Relaxed structures: SrZrSi2

Biaxial strain was applied to SrZrSi2 in the (001) plane. Positive strain is tensile. The atoms and the rest of the lattice relaxed, so that the only stress is the imposed one.

SrZrSi2 (Amm2), -0.5% biaxial strain in the (001) plane, relaxed in PBEsol:
{"group": "Amm2", "cell": {"a": 3.752, "b": 4.025, "c": 11.568}, "sites": [["Si", "2a", 0, 0, 0.0488], ["Si", "2b", 0.5, 0, 0.9151], ["Sr", "2b", 0.5, 0, 0.6562], ["Zr", "2a", 0, 0, 0.3799]]}

SrZrSi2 (Amm2), +0.5% biaxial strain in the (001) plane, relaxed in PBEsol:
{"group": "Amm2", "cell": {"a": 3.789, "b": 4.066, "c": 11.396}, "sites": [["Si", "2a", 0, 0, 0.051], ["Si", "2b", 0.5, 0, 0.916], ["Sr", "2b", 0.5, 0, 0.6546], ["Zr", "2a", 0, 0, 0.3785]]}

SrZrSi2 (Amm2), +1% biaxial strain in the (001) plane, relaxed in PBEsol:
{"group": "Amm2", "cell": {"a": 3.808, "b": 4.086, "c": 11.315}, "sites": [["Si", "2a", 0, 0, 0.0521], ["Si", "2b", 0.5, 0, 0.9164], ["Sr", "2b", 0.5, 0, 0.6537], ["Zr", "2a", 0, 0, 0.3778]]}

SrZrSi2 (Amm2), +1% biaxial strain in the (001) plane, other dimensions held, relaxed in PBEsol:
{"group": "Amm2", "cell": {"a": 3.808, "b": 4.086, "c": 11.479}, "sites": [["Si", "2a", 0, 0, 0.0501], ["Si", "2b", 0.5, 0, 0.9157], ["Sr", "2b", 0.5, 0, 0.6545], ["Zr", "2a", 0, 0, 0.3797]]}
